Relaxed structures: Cu2MnSnS4

Biaxial strain was applied to Cu2MnSnS4 in the (001) plane. Positive strain is tensile. The atoms and the rest of the lattice relaxed, so that the only stress is the imposed one.

Cu2MnSnS4 (I-42m), +0.75% biaxial strain in the (001) plane, spin-polarized, relaxed in PBEsol (GPAW):
{"group": "I-42m", "cell": {"a": 5.469, "c": 10.59}, "sites": [["Cu", "4d", 0, 0.5, 0.25], ["Mn", "2a", 0, 0, 0], ["S", "8i", 0.2418, 0.2418, 0.8648], ["Sn", "2b", 0, 0, 0.5]]}

Cu2MnSnS4 (I-42m), +1.5% biaxial strain in the (001) plane, spin-polarized, relaxed in PBEsol (GPAW):
{"group": "I-42m", "cell": {"a": 5.509, "c": 10.482}, "sites": [["Cu", "4d", 0, 0.5, 0.25], ["Mn", "2a", 0, 0, 0], ["S", "8i", 0.2421, 0.2421, 0.8646], ["Sn", "2b", 0, 0, 0.5]]}

Cu2MnSnS4 (I-42m), +2.25% biaxial strain in the (001) plane, spin-polarized, relaxed in PBEsol (GPAW):
{"group": "I-42m", "cell": {"a": 5.55, "c": 10.373}, "sites": [["Cu", "4d", 0, 0.5, 0.25], ["Mn", "2a", 0, 0, 0], ["S", "8i", 0.2424, 0.2424, 0.8644], ["Sn", "2b", 0, 0, 0.5]]}

Cu2MnSnS4 (I-42m), +2.25% biaxial strain in the (001) plane, other dimensions held, spin-polarized, relaxed in PBEsol (GPAW):
{"group": "I-42m", "cell": {"a": 5.55, "c": 10.699}, "sites": [["Cu", "4d", 0, 0.5, 0.25], ["Mn", "2a", 0, 0, 0], ["S", "8i", 0.2435, 0.2435, 0.865], ["Sn", "2b", 0, 0, 0.5]]}
